Relaxed structures: MgSiN2

In MgSiN2, every N atom was replaced by P or As. Each began in the structure of MgSiN2, and the atoms and the lattice relaxed within its symmetry.

MgSiP2 (R-3m), relaxed in PBE (VASP):
{"group": "R-3m", "cell": {"a": 3.512, "c": 18.823}, "sites": [["Mg", "3a", 0, 0, 0], ["P", "6c", 0, 0, 0.2375], ["Si", "3b", 0, 0, 0.5]]}
